Relaxed structures: CaIn2

In CaIn2, every In atom was replaced by Mg, Ga or Cd. Each began in the structure of CaIn2, and the atoms and the lattice relaxed within its symmetry.

CaIn2 (P63/mmc), relaxed in PBEsol (GPAW):
{"group": "P6_3/mmc", "cell": {"a": 4.858, "c": 7.621}, "sites": [["Ca", "2b", 0, 0, 0.25], ["In", "4f", "1/3", "2/3", 0.5476]]}

CaIn2 (P63/mmc), relaxed in r2SCAN+SOC (our DFT code):
{"group": "P6_3/mmc", "cell": {"a": 4.897, "c": 7.796}, "sites": [["Ca", "2b", 0, 0, 0.25], ["In", "4f", "1/3", "2/3", 0.5496]]}

CaMg2 (P6/mmm), relaxed in PBEsol (GPAW):
{"group": "P6/mmm", "cell": {"a": 5.289, "c": 3.48}, "sites": [["Ca", "1b", 0, 0, 0.5], ["Mg", "2c", "1/3", "2/3", 0]]}

CaMg2 (P6/mmm), relaxed in PBE (our DFT code):
{"group": "P6/mmm", "cell": {"a": 5.329, "c": 3.535}, "sites": [["Ca", "1b", 0, 0, 0.5], ["Mg", "2c", "1/3", "2/3", 0]]}

CaMg2 (P6/mmm), relaxed in r2SCAN+SOC (our DFT code):
{"group": "P6/mmm", "cell": {"a": 5.328, "c": 3.527}, "sites": [["Ca", "1b", 0, 0, 0.5], ["Mg", "2c", "1/3", "2/3", 0]]}

CaGa2 (P63/mmc), relaxed in PBEsol (GPAW):
{"group": "P6_3/mmc", "cell": {"a": 4.452, "c": 7.22}, "sites": [["Ca", "2b", 0, 0, 0.25], ["Ga", "4f", "1/3", "2/3", 0.544]]}

CaGa2 (P63/mmc), relaxed in r2SCAN+SOC (our DFT code):
{"group": "P6_3/mmc", "cell": {"a": 4.443, "c": 7.366}, "sites": [["Ca", "2b", 0, 0, 0.25], ["Ga", "4f", "1/3", "2/3", 0.5433]]}

CaCd2 (P6/mmm), unstable to distortion according to a learned potential, relaxed in PBEsol (GPAW):
{"group": "P6/mmm", "cell": {"a": 4.912, "c": 3.546}, "sites": [["Ca", "1b", 0, 0, 0.5], ["Cd", "2c", "1/3", "2/3", 0]]}

CaCd2 (P6/mmm), unstable to distortion according to a learned potential, relaxed in r2SCAN+SOC (our DFT code):
{"group": "P6/mmm", "cell": {"a": 4.96, "c": 3.635}, "sites": [["Ca", "1b", 0, 0, 0.5], ["Cd", "2c", "1/3", "2/3", 0]]}
